Relaxed structures: AgTlS2

In AgTlS2, a fraction x of the Ag atoms was replaced by Na. Every composition used one cell of 12 atoms with 3 of these sites, and the atoms and the lattice relaxed.

AgTlS2 (C2/m), relaxed in PBEsol (our DFT code):
{"group": "C2/m", "cell": {"a": 6.68, "b": 3.845, "c": 6.593, "beta": 109.96}, "sites": [["Ag", "2a", 0, 0, 0], ["S", "4i", 0.2391, 0.5, 0.2298], ["Tl", "2d", 0, 0.5, 0.5]]}

AgTlS2 (C2/m), relaxed in r2SCAN (our DFT code):
{"group": "C2/m", "cell": {"a": 6.727, "b": 3.897, "c": 6.698, "beta": 109.61}, "sites": [["Ag", "2a", 0, 0, 0], ["S", "4i", 0.2453, 0.5, 0.2419], ["Tl", "2d", 0, 0.5, 0.5]]}

AgTlS2 (C2/m), relaxed in r2SCAN-L (VASP):
{"group": "C2/m", "cell": {"a": 6.765, "b": 3.919, "c": 6.717, "beta": 109.69}, "sites": [["Ag", "2a", 0, 0, 0], ["S", "4i", 0.2446, 0.5, 0.2393], ["Tl", "2d", 0, 0.5, 0.5]]}

AgTlS2 (C2/m), relaxed in HSE06 (our DFT code) (doubtful: this method may have relaxed the cell to another structure than the given one):
{"group": "C2/m", "cell": {"a": 6.677, "b": 3.965, "c": 6.801, "beta": 108.82}, "sites": [["Ag", "2a", 0, 0, 0], ["S", "4i", 0.2135, 0.5, 0.2555], ["Tl", "2d", 0, 0.5, 0.5]]}

NaAg2Tl3S6 (C2/m), relaxed in r2SCAN (our DFT code):
{"group": "C2/m", "cell": {"a": 6.844, "b": 11.587, "c": 6.806, "beta": 108.53}, "sites": [["Ag", "4g", 0, 0.3352, 0], ["Na", "2a", 0, 0, 0], ["S", "4i", 0.2366, 0, 0.7377], ["S", "8j", 0.2199, 0.3303, 0.7496], ["Tl", "2d", 0, 0.5, 0.5], ["Tl", "4h", 0, 0.1654, 0.5]]}

NaAg2Tl3S6 (C2/m), relaxed in r2SCAN-L (VASP):
{"group": "C2/m", "cell": {"a": 6.868, "b": 11.637, "c": 6.816, "beta": 108.68}, "sites": [["Ag", "4g", 0, 0.335, 0], ["Na", "2a", 0, 0, 0], ["S", "4i", 0.2374, 0, 0.7405], ["S", "8j", 0.2221, 0.3307, 0.7512], ["Tl", "2d", 0, 0.5, 0.5], ["Tl", "4h", 0, 0.1653, 0.5]]}

NaAg2Tl3S6 (C2/m), relaxed in HSE06 (our DFT code):
{"group": "C2/m", "cell": {"a": 6.868, "b": 11.501, "c": 6.848, "beta": 106.91}, "sites": [["Ag", "4g", 0, 0.3365, 0], ["Na", "2a", 0, 0, 0], ["S", "4i", 0.223, 0, 0.7246], ["S", "8j", 0.2082, 0.3314, 0.7411], ["Tl", "2d", 0, 0.5, 0.5], ["Tl", "4h", 0, 0.1666, 0.5]]}

Na2AgTl3S6 (C2/m), unstable to distortion according to a learned potential, relaxed in r2SCAN (our DFT code):
{"group": "C2/m", "cell": {"a": 6.823, "b": 11.636, "c": 6.927, "beta": 108.86}, "sites": [["Ag", "2a", 0, 0, 0], ["Na", "4g", 0, 0.3337, 0], ["S", "4i", 0.2237, 0, 0.7442], ["S", "8j", 0.2383, 0.3371, 0.733], ["Tl", "2d", 0, 0.5, 0.5], ["Tl", "4h", 0, 0.1674, 0.5]]}

NaTlS2 (C2/m), relaxed in PBEsol (our DFT code):
{"group": "C2/m", "cell": {"a": 6.75, "b": 3.895, "c": 7.034, "beta": 108.66}, "sites": [["Na", "2a", 0, 0, 0], ["S", "4i", 0.2421, 0, 0.7269], ["Tl", "2d", 0, 0.5, 0.5]]}

NaTlS2 (C2/m), relaxed in r2SCAN (our DFT code):
{"group": "C2/m", "cell": {"a": 6.792, "b": 3.923, "c": 7.05, "beta": 108.74}, "sites": [["Na", "2a", 0, 0, 0], ["S", "4i", 0.2428, 0, 0.7279], ["Tl", "2d", 0, 0.5, 0.5]]}

NaTlS2 (started in C2/m), relaxed in HSE06 (our DFT code):
{"group": "R-3m", "cell": {"a": 3.908, "c": 20.082}, "sites": [["Na", "3a", 0, 0, 0], ["S", "6c", 0, 0, 0.2413], ["Tl", "3b", 0, 0, 0.5]]}
